La2YAl3O9 (Cmmm)

The starting structure is that of LaAlO3 (Pm-3m), with 1/3 of the La replaced by Y in one ordered arrangement.

How was it computed?
We optimised the atoms and lattice with plane-wave PBE in VASP, keeping the symmetry. We then ran the hybrid HSE06@PBE (GPAW) and r2SCAN (VASP) on the result. For comparison we relaxed it with the machine-learned potential SevenNet-0.

Computing times, on virtual CPUs of a shared server
Method | k-points | One run
PBE (VASP) | 6×6×7 | not given
r2SCAN (VASP) | 6×6×7 | not given
HSE06@PBE (GPAW) | 3×3×4 | 14 min on 4 CPUs
SevenNet-0 | n/a | under 1 s on 1 CPU
One run is the wall time to compute the 15-atom cell from scratch, at fixed geometry with those k-points, plus any analysis of its bands, orbitals and charges, which differs between methods.

A machine-learned potential finds that this structure, once disturbed, distorts and gains at least 17 meV per atom.

Where are the atoms?
The crystal is orthorhombic (Cmmm). Its primitive cell in extended XYZ format, in Å:
15
Lattice="-6.7544 -5.0727 0 8.4472 0.0004 0 0 0 3.7778" pbc="T T T"
O -1.627 -3.362 1.889
O -3.377 -2.536 0
O -0.807 -1.699 0
O 0 0 1.889
O 0.027 -4.199 0
O 2.5 -3.373 0
O 3.32 -1.711 1.889
O 1.666 -0.874 0
O 4.224 0 0
Al -1.664 -3.374 0
Al 0 0 0
Al 3.357 -1.698 0
Y 0.846 -2.536 1.889
La 5.935 -0.838 1.889
La -4.243 -4.235 1.889

Al has 6 O at 1.88 to 1.91 Å.

What is known of its stability?
At 0 K, SevenNet-0 finds it unstable, with imaginary vibration at the zone centre (down to 103i cm⁻¹).

What does the calculation predict?
Property | PBE | HSE06@PBE | SevenNet-0 | r2SCAN
Band gap (eV) | 3.24 | 4.95 | n/a | 3.74
Formation energy (eV/atom) | −3.273 | n/a | −3.301 | n/a
Volume per atom (Å³) | 10.79 | n/a | 10.81 | n/a

In PBE the gap is indirect; the valence edge is mainly O p; the conduction edge is mainly La d and Y d.